Relaxed structures from a DFT study of 3C-SiC (F-43m) with As on 1.56% of the C sites (7.6×10²⁰ cm⁻³); periodic array of neutral dopants, at the undoped r2SCAN lattice

They can include metastable forms, forms that only their symmetry keeps from distorting, and reference structures, such as a clean host or a free molecule. Many lattices were held, and may come from another functional.

A doped cell (1 As, 63 C and 64 Si atoms), relaxed in r2SCAN on the undoped crystal's lattice:
128
Lattice="0 8.7134 8.7134 8.7134 0 8.7134 8.7134 8.7134 0" pbc="T T T"
C 1.091 1.131 1.131
C 3.269 3.269 1.091
C 5.444 5.444 1.091
C 7.582 7.622 1.131
Si 4.357 2.179 2.179
Si 6.535 4.356 2.179
Si 8.712 6.534 2.193
Si 10.893 8.715 2.193
C 3.269 1.091 3.269
C 1.095 3.268 3.268
C 5.446 3.268 3.268
C 3.269 5.444 3.266
C 7.623 5.444 3.269
C 5.446 7.618 3.268
C 9.803 7.624 3.27
C 7.622 9.805 3.271
Si 6.535 2.179 4.356
Si 4.357 4.356 4.356
Si 8.711 4.359 4.359
Si 6.537 6.533 4.359
Si 10.893 6.533 4.361
Si 8.712 8.715 4.361
Si 13.068 8.715 4.359
Si 6.535 10.892 4.357
Si 10.894 10.89 4.359
C 5.444 1.091 5.444
C 3.269 3.266 5.444
C 7.623 3.269 5.444
C 1.091 5.404 5.404
C 5.447 5.444 5.444
C 9.802 5.446 5.446
C 3.31 7.622 5.404
C 7.624 7.624 5.446
C 11.981 7.625 5.446
C 5.449 9.805 5.443
C 9.803 9.803 5.446
C 7.622 11.977 5.443
Si 8.712 2.193 6.534
Si 6.537 4.359 6.533
Si 10.893 4.361 6.533
Si 4.371 6.534 6.534
Si 8.714 6.535 6.535
Si 13.066 6.533 6.533
Si 6.539 8.715 6.533
Si 10.892 8.713 6.535
Si 15.234 8.715 6.534
Si 8.712 10.888 6.533
Si 13.068 10.89 6.533
Si 10.893 13.055 6.534
C 7.582 1.131 7.622
C 5.446 3.268 7.618
C 9.803 3.27 7.624
C 3.31 5.404 7.622
C 7.624 5.446 7.624
C 11.981 5.446 7.625
As 1.089 7.624 7.624
C 5.448 7.624 7.624
C 9.803 7.624 7.624
C 14.157 7.624 7.624
C 3.31 9.845 7.626
C 7.624 9.803 7.625
C 11.981 9.803 7.624
C 5.446 11.981 7.63
C 9.803 11.978 7.624
C 7.582 14.117 7.626
Si 10.893 2.193 8.715
Si 8.712 4.361 8.715
Si 13.068 4.359 8.715
Si 6.539 6.533 8.715
Si 10.892 6.535 8.713
Si 15.234 6.534 8.715
Si 4.371 8.715 8.715
Si 8.714 8.713 8.713
Si 13.066 8.715 8.715
Si 6.537 10.89 8.715
Si 10.893 10.888 8.715
Si 15.222 10.918 8.717
Si 13.096 13.044 8.717
Si 8.712 13.055 8.715
Si 17.251 8.889 8.889
Si 11.067 15.073 8.889
C 7.622 3.271 9.805
C 5.449 5.443 9.805
C 9.803 5.446 9.803
C 3.31 7.626 9.845
C 7.624 7.625 9.803
C 11.981 7.624 9.803
C 5.447 9.804 9.804
C 9.802 9.803 9.803
C 14.156 9.805 9.805
C 7.623 11.979 9.804
C 11.983 11.977 9.805
C 9.801 14.117 9.845
Si 6.535 4.357 10.892
Si 10.894 4.359 10.89
Si 8.712 6.533 10.888
Si 13.068 6.533 10.89
Si 6.537 8.715 10.89
Si 10.893 8.715 10.888
Si 15.222 8.717 10.918
Si 8.711 10.89 10.89
Si 13.07 10.892 10.892
Si 17.423 10.918 10.918
Si 10.895 13.044 10.918
Si 13.096 15.245 10.918
C 7.622 5.443 11.977
C 5.446 7.63 11.981
C 9.803 7.624 11.978
C 7.623 9.804 11.979
C 11.983 9.805 11.977
C 9.797 11.981 11.981
C 14.159 11.981 11.981
C 11.983 14.157 11.984
Si 13.096 8.717 13.044
Si 10.895 10.918 13.044
Si 17.423 13.044 13.044
Si 15.222 15.245 13.044
Si 10.893 6.534 13.055
Si 8.712 8.715 13.055
Si 13.07 13.07 13.07
C 7.582 7.626 14.117
C 9.801 9.845 14.117
C 11.983 11.984 14.157
C 14.156 14.157 14.157
Si 11.067 8.889 15.073
Si 17.251 15.073 15.073
Si 13.096 10.918 15.245
Si 15.222 13.044 15.245
